Relaxed structures: Cu8O3S

One point defect at a time was put into Cu8O3S: O vacancy (site 2 of 2); Cu vacancy (next to 2 O); S-on-Cu antisite (next to 2 O). The perfect cell has 24 atoms. Its lattice was held, and the atoms relaxed.

A neutral O vacancy (site 2 of 2) in Cu8O3S (P-42m), 24-atom cell, relaxed in PBEsol (VASP):
{"group": "I-4m2", "cell": {"a": 6.129, "c": 17.91}, "sites": [["Cu", "8i", 0, 0.2312, 0.4132], ["Cu", "8i", 0, 0.2487, 0.1917], ["Cu", "8i", 0, 0.2833, 0.9113], ["Cu", "8i", 0, 0.2952, 0.7007], ["O", "2c", 0, 0.5, 0.25], ["O", "4e", 0, 0, 0.1334], ["O", "4e", 0, 0, 0.3444], ["S", "4f", 0, 0.5, 0.0088]]}

A neutral Cu vacancy (next to 2 O) in Cu8O3S (P-42m), 24-atom cell, spin-polarized, relaxed in PBEsol (VASP):
23
Lattice="-4.334 4.334 0 -4.334 -4.334 0 4.334 0 8.955" pbc="T T T"
S -2.169 2.165 0.14
Cu -0.958 -0.958 1.039
Cu -3.378 -3.378 1.071
Cu -5.421 -1.087 1.602
Cu -3.268 1.066 1.576
O -0.012 -0.012 2.355
O -4.339 -0.005 2.644
Cu -1.123 1.065 3.381
Cu -3.269 3.211 3.381
Cu -3.239 -1.104 3.636
Cu -5.438 1.095 3.636
O -2.158 2.176 4.46
O -2.216 -2.216 4.615
Cu -1.059 -1.059 5.402
Cu -3.234 1.1 5.552
Cu -1.1 3.234 5.553
O 0.08 0.08 6.233
O -4.341 -0.007 6.566
Cu 1.038 -1.025 7.322
Cu -1.025 1.038 7.322
Cu -0.922 -3.371 7.873
Cu -3.371 -0.922 7.873
S -2.176 2.158 8.735

A neutral S-on-Cu antisite (next to 2 O) in Cu8O3S (P-42m), 24-atom cell, spin-polarized, relaxed in PBEsol (VASP):
24
Lattice="-4.334 4.334 0 -4.334 -4.334 0 4.334 0 8.955" pbc="T T T"
S -2.089 -2.089 0.135
Cu -5.137 -0.803 1.026
Cu -3.168 1.166 1.21
Cu -0.983 -0.983 1.535
Cu -3.177 -3.177 1.567
O -4.208 0.126 2.342
O 0.078 0.078 2.598
Cu -3.125 -0.961 3.338
Cu -5.295 1.209 3.338
Cu -1.123 1.04 3.609
Cu -3.294 3.211 3.609
O -2.158 -2.158 4.35
O -2.224 2.11 4.623
Cu -1.134 -1.134 5.481
S 1.024 1.024 5.505
Cu -3.339 0.995 5.582
Cu -1.113 3.221 5.615
O -0.114 -0.114 6.611
O -4.372 -0.038 6.674
Cu -1.625 -3.342 7.057
Cu -3.342 -1.625 7.057
Cu 0.924 -0.98 7.894
Cu -0.98 0.924 7.894
S -2.036 -2.036 8.813
